Crystal record: LiHgBr3 (C2/m)

This crystal was built from LiCdI3 (C2/m) by replacing Cd by Hg, then replacing I by Br.

Our DFT code relaxed the cell in r2SCAN+D3(BJ), with our DFT code's soft PAW datasets, plane waves to 500 eV, Gaussian smearing of 0.02 eV. A copy was also relaxed with the hybrid HSE06+D3(BJ) (our DFT code).

Computing times, on virtual CPUs of a shared AMD EPYC server
Method | k-points | One run
r2SCAN+D3(BJ) (our DFT code) | 6×6×2 | 54 s on 1 CPU
r2SCAN+D3(BJ) (GPAW) | 6×6×2 | not given
r2SCAN (GPAW) | 6×6×2 | not given
mTASK (VASP) | 6×6×2 | not given
DD-r2SCANH (VASP) | 3×3×1 | not given
HSE06+D3(BJ) (our DFT code) | 5×5×2 | 51 s on 2 CPUs
One run is the wall time to compute the 10-atom cell from scratch, at fixed geometry with those k-points, plus any analysis of its bands, orbitals and charges, which differs between methods. One run of DD-r2SCANH (VASP) leaves out the run for its permittivity. Semilocal runs correct the energies, forces and stresses of HSE06+D3(BJ) (our DFT code) for a coarse k-mesh, and a single run's time leaves them out.

Spin-orbit coupling is left out of the properties listed below, though the crystal holds Hg. The formation energy's elemental references include the Br2 molecule. HSE06+D3(BJ) (our DFT code): In tests on layered crystals, this functional made a layer's own lattice about 1% too small, and put the layers about 3% too close. The HSE06+D3(BJ) k-mesh is coarse, which can put its gap about 0.05 eV off.

The crystal is monoclinic (C2/m). Its primitive cell in extended XYZ format, in Å:
10
Lattice="6.6995 -1.9828 0.1336 6.6995 1.9828 0.1336 -0.5434 0 10.8672" pbc="T T T"
Li 1.915 0 4.479
Li 10.941 0 6.656
Hg 5.772 0 2.226
Hg 7.083 0 8.908
Br 1.333 0 10.231
Br 11.522 0 0.903
Br 4.504 0 4.641
Br 8.351 0 6.493
Br 4.587 0 8.242
Br 8.269 0 2.892

Property | Method and value
Band gap (eV) | r2SCAN+D3(BJ) gives 2.30, HSE06+D3(BJ) gives 3.02
Formation energy (eV/atom) | r2SCAN+D3(BJ) gives −1.148, HSE06+D3(BJ) gives −1.151
Volume per atom (Å³) | r2SCAN+D3(BJ) gives 28.90, HSE06+D3(BJ) gives 27.81
Harmonic-mean electron mass (m_e) | r2SCAN+D3(BJ) gives 0.409, HSE06+D3(BJ) gives 0.383

In r2SCAN+D3(BJ) the gap is nearly direct; the valence edge is mainly Br p; the conduction edge is mainly Hg s and Br p. mTASK in the program VASP disagrees on the harmonic-mean electron mass, giving 0.702 m_e. The hybrid DD-r2SCANH in the program VASP disagrees on the band gap, giving 4.06 eV.

At 0 K, r2SCAN+D3(BJ) finds no imaginary vibration at the zone centre, though rVV10 in our DFT code finds almost no stiffness against one strain.